Relaxed structures: V4FeGe3

In V4FeGe3, one Fe atom in 4 was replaced by Co or Os. All runs used one cell of 32 atoms, in which the atoms and the lattice relaxed.

V4FeGe3 (C2/c), spin-polarized, relaxed in r2SCAN:
{"group": "C2/c", "cell": {"a": 10.623, "b": 9.49, "c": 4.775, "beta": 116.71}, "sites": [["Fe", "4e", 0, 0.5, 0.25], ["Ge", "4e", 0, 0, 0.75], ["Ge", "8f", 0.1622, 0.3378, 0.1621], ["V", "8f", 0.0787, 0.2258, 0.5785], ["V", "8f", 0.2258, 0.0787, 0.2258]]}

V4FeGe3 (C2/c), spin-polarized, relaxed in PBEsol:
{"group": "C2/c", "cell": {"a": 10.516, "b": 9.385, "c": 4.746, "beta": 116.82}, "sites": [["Fe", "4e", 0, 0.5, 0.75], ["Ge", "4e", 0, 0, 0.75], ["Ge", "8f", 0.1598, 0.3402, 0.1598], ["V", "8f", 0.0806, 0.2264, 0.5805], ["V", "8f", 0.2264, 0.0806, 0.2263]]}

Co substituting for Fe in V4FeGe3 (C2/c), 1 in 4, spin-polarized, relaxed in r2SCAN (doubtful: the cells may be in different spin or electronic states, so their differences needn't come from the stated change):
32
Lattice="4.7458 4.7445 -2.3873 -4.7458 4.7445 2.3873 -0.0032 0 9.5431" pbc="T T T"
Ge 1.535 3.213 -0.009
V 2.605 5.503 -0.001
V 0.755 7.343 -0.001
Fe -0.002 4.744 1.197
Ge 0.003 9.484 1.194
V 0.761 2.139 2.37
Ge -1.526 3.22 2.412
V 2.603 3.98 2.379
V -2.604 5.502 2.388
Ge 1.521 6.265 2.406
V -0.759 7.353 2.376
Ge -0.001 0 3.579
Co -0.001 4.742 3.579
Ge 1.524 3.22 4.745
V -0.764 2.139 4.787
V -2.606 3.98 4.779
V 2.601 5.502 4.769
Ge -1.523 6.265 4.751
V 0.757 7.353 4.782
Fe 0 4.744 5.96
Ge -0.006 9.484 5.963
V 0.75 2.147 7.138
Ge -1.538 3.213 7.166
V 2.603 3.993 7.157
V -2.607 5.503 7.159
Ge 1.532 6.279 7.157
V -0.757 7.343 7.158
Ge -0.003 0.005 8.35
Fe -0.003 4.747 8.35
V -2.608 3.993 9.543
Ge -1.538 6.279 9.543
V -0.755 2.147 9.562

Co substituting for Fe in V4FeGe3 (C2/c), 1 in 4, spin-polarized, relaxed in PBEsol:
32
Lattice="4.6904 4.6906 -2.3732 -4.6904 4.6906 2.3732 0.0001 0 9.4928" pbc="T T T"
Ge 4.688 4.691 -1.186
Ge 1.501 3.192 -0.003
V 2.565 5.452 0.005
V 0.761 7.256 0.006
Fe -0.004 4.691 1.167
V 0.766 2.12 2.37
Ge -1.49 3.199 2.378
V 2.573 3.919 2.372
V -2.571 5.451 2.372
Ge 1.489 6.173 2.38
V -0.76 7.261 2.375
Ge 0 0.001 3.56
Co 0 4.687 3.56
V -0.766 2.12 4.75
Ge 1.49 3.199 4.742
V -2.573 3.919 4.748
V 2.571 5.451 4.748
Ge -1.489 6.173 4.74
V 0.76 7.261 4.745
Fe 0.004 4.691 5.952
V 0.755 2.126 7.118
Ge -1.501 3.192 7.123
V 2.563 3.939 7.116
V -2.565 5.452 7.115
Ge 1.502 6.199 7.122
V -0.761 7.256 7.113
Ge -4.688 4.691 8.305
Fe 0 4.695 8.306
Ge 0 9.379 8.306
V -0.755 2.126 9.494
V -2.563 3.939 9.496
Ge -1.502 6.199 9.491

Os substituting for Fe in V4FeGe3 (C2/c), 1 in 4, spin-polarized, relaxed in PBEsol:
32
Lattice="4.6936 4.693 -2.3968 -4.6936 4.693 2.3968 0.0008 0 9.5888" pbc="T T T"
Ge 1.517 3.176 -0.003
V 2.575 5.429 -0.023
V 0.74 7.257 -0.021
Fe 0.003 4.692 1.132
Ge -1.537 3.158 2.325
Ge 1.54 6.239 2.324
V 0.739 2.153 2.396
V 2.534 3.959 2.39
V -2.536 5.439 2.39
V -0.742 7.238 2.392
Ge -4.667 4.694 3.596
Os 0 4.7 3.596
Ge 4.667 4.694 3.596
Ge 0 9.383 3.596
V -0.738 2.153 4.796
V -2.533 3.959 4.801
V 2.537 5.439 4.802
V 0.742 7.238 4.8
Ge 1.537 3.158 4.867
Ge -1.539 6.239 4.867
Fe -0.003 4.692 6.06
V 0.744 2.124 7.211
Ge -1.516 3.176 7.194
V 2.578 3.945 7.215
V -2.574 5.429 7.214
Ge 1.515 6.199 7.194
V -0.739 7.257 7.213
Ge 0.001 0.002 8.39
Fe 0.001 4.688 8.39
V -0.742 2.124 9.57
V -2.577 3.945 9.565
Ge -1.513 6.199 9.586
